Crystal record: Ta2SnSi3C6 (P1)

This crystal was derived from GeSi2C3 (Cm; itself made from C by substitution) by replacing 25% of the Si by Sn in an ordered pattern, then replacing Ge by Ta.

Method
The DFT code relaxed the cell in r2SCAN, with the DFT code's soft PAW datasets, plane waves to 500 eV, Gaussian smearing of 0.1 eV. A copy was also relaxed with PBEsol and the hybrid HSE06.

Computing times, on virtual CPUs of a shared AMD EPYC server
Method | k-points | One run
r2SCAN | 7×7×6 | 3.2 min on 1 CPU
PBEsol | 7×7×6 | 2.2 min on 1 CPU
HSE06 | 7×7×6 | 2.2 min on 6 CPUs
HSEsol | 7×7×6 | 2.3 min on 6 CPUs
One run is the wall time to compute the 12-atom cell from scratch, at fixed geometry with those k-points, plus any analysis of its bands, orbitals and charges, which differs between methods.

The formation energy's elemental references include diamond-cubic C. HSE06 tends to make a metal's bands too wide and its moments too large, so a GGA is often nearer to measurement. The density of states is a broadened average over interpolated bands, and can be 20% or more from the value at the Fermi level itself.

Structure
data_Ta2SnSi3C6
_symmetry_space_group_name_H-M 'P1'
_symmetry_Int_Tables_number 1
_cell_length_a 5.712
_cell_length_b 5.737
_cell_length_c 5.827
_cell_angle_alpha 68.28
_cell_angle_beta 80.73
_cell_angle_gamma 60.38
loop_
_atom_site_label
_atom_site_fract_x
_atom_site_fract_y
_atom_site_fract_z
C1 0.0837 0.9627 0.941
C2 0.0396 0.4323 0.5146
C3 0.5492 0.2428 0.5195
C4 0.655 0.635 0.9422
C5 0.349 0.7199 0.8974
C6 0.307 0.257 0.4217
Sn1 0.924 0.9062 0.3578
Si1 0.9856 0.3581 0.8542
Si2 0.3315 0.3581 0.0488
Si3 0.3467 0.8691 0.5313
Ta1 0.7208 0.9841 0.8864
Ta2 0.708 0.5247 0.335

Stability
In r2SCAN it is unstable against its elements.

Properties
Property | r2SCAN | PBEsol | HSE06
Formation energy (eV/atom) | 0.548 | 0.559 | 0.606
Volume per atom (Å³) | 12.85 | 12.64 | 12.74
Density of states within 0.4 eV of E_F (states/eV per atom) | 0.24 | 0.30 | n/a

It has no band gap in r2SCAN, and the states at the Fermi level are mainly Ta d and C p. The machine-learned potential SevenNet-l3i5 has no result, as it relaxes the crystal to another structure.